Crystal record: RbTbVO4 (Pbcm)

The starting structure is that of KNdTiO4 (Pbcm), with Nd replaced by Tb, Ti replaced by V, and K replaced by Rb.

VASP relaxed the atoms and the lattice in PBE+U, with PBE PAW potentials (O, V_pv, Rb_sv, Tb_3), a 520 eV cutoff, Gaussian smearing of 0.05 eV, U = 3.25 eV on V d and 2×4×4 k-points along the computed cell's own vectors. r2SCAN was run once at that geometry, with no U, from the same starting spins. The spins are collinear and spin–orbit coupling is left out, so no moment has an orbital part. An atom's moment is the part within a sphere round it, so the atoms' moments needn't add up to the cell's. In a test, such moments on V to Ni lay typically 0.2 to 0.4 μB from measured ordered moments. In a test, a search of spin orders like the one below ended with antiparallel spins for three in four known antiferromagnets, and with parallel ones for seven in eight ferromagnets.

Computing times, on virtual CPUs of a shared server
Method | k-points | Work | Runs | Total CPU time
PBE+U (VASP) | 2×4×4 | 1 cell of 28 atoms, relaxed | 6 | 6.9 h
r2SCAN (VASP) | 2×4×4 | 1 cell of 28 atoms, fixed geometry | 1 | 1.8 h
A total includes any relaxation, mostly from another method's geometry, and further runs for band edges, spin states, other properties or references, whose cells and meshes can differ.

A machine-learned potential finds that the relaxed structure, once disturbed, distorts and gains about 7 meV per atom or more. The 4f electrons of Tb are frozen in the core, as in Tb³⁺, so no computed moment includes theirs. By Hund's rules the free ion has 9 μB, from spin and orbit together, and a crystal's field can lower that. The PBE+U formation energy is against the pure elements, each relaxed by the same method but with no U on V. It includes the fitted corrections of Wang et al. (2021) that the Materials Project uses: −0.687 eV for each O and −1.700 eV for each V. In a test on known compounds, such values lay typically 0.05 eV per atom from measured enthalpies, and over 0.18 in one case of ten. It doesn't show whether the crystal is stable against other compounds.

The crystal is orthorhombic (Pbcm). Its 28-atom cell in fractional coordinates:
a, b, c = 12.994, 5.623, 5.545 Å; α, β, γ = 90°, 90°, 90°
O 0.9373 0.568 0.25
O 0.0627 0.432 0.75
O 0.0627 0.068 0.25
O 0.9373 0.932 0.75
O 0.7811 0.75 0
O 0.2189 0.25 0
O 0.2189 0.25 0.5
O 0.7811 0.75 0.5
O 0.3618 0.9641 0.25
O 0.6382 0.0359 0.75
O 0.6382 0.4641 0.25
O 0.3618 0.5359 0.75
O 0.1885 0.75 0
O 0.8115 0.25 0
O 0.8115 0.25 0.5
O 0.1885 0.75 0.5
V 0.7717 0.4929 0.25
V 0.2283 0.5071 0.75
V 0.2283 0.9929 0.25
V 0.7717 0.0071 0.75
Rb 0.3958 0.4764 0.25
Rb 0.6042 0.5236 0.75
Rb 0.6042 0.9764 0.25
Rb 0.3958 0.0236 0.75
Tb 0.8982 0.9724 0.25
Tb 0.1018 0.0276 0.75
Tb 0.1018 0.4724 0.25
Tb 0.8982 0.5276 0.75

Spin moments in μB, without the 4f electrons of Tb, in the same order of atoms:
PBE+U: −0.01 0.01 −0.01 0.01 0.00 0.00 0.00 0.00 −0.07 0.07 −0.07 0.07 0.00 0.00 0.00 0.00 1.00 −1.00 1.00 −1.00 0.00 0.00 0.00 0.00 0.00 0.00 0.00 0.00
r2SCAN: −0.01 0.01 −0.01 0.01 0.00 0.00 0.00 0.00 −0.08 0.08 −0.08 0.08 0.00 0.00 0.00 0.00 0.96 −0.96 0.96 −0.96 0.00 0.00 0.00 0.00 0.00 0.00 0.00 0.00

Net spin moment of the 28-atom cell, without the 4f electrons of Tb: PBE+U gives 0.00 μB, r2SCAN gives 0.00 μB
Formation energy: PBE+U gives −2.940 eV/atom
Volume: PBE+U gives 14.47 Å³ per atom

In PBE+U the state given has antiparallel spins that cancel, and a gap at the computed k-points. Its spins started with sizes of 3 μB on V. The crystal was first relaxed from a start with parallel spins, and two other patterns of signs were then tried at that geometry. The lower lay 37 meV per atom of V below the first state, so it was relaxed in its turn and is the one given. The first had parallel spins, with a net moment of 4.00 μB for this cell. An order that wasn't tried may lie lower. The relaxation kept the symmetry of the atoms and their starting spins. Any distortions of under 0.02 Å were then averaged out.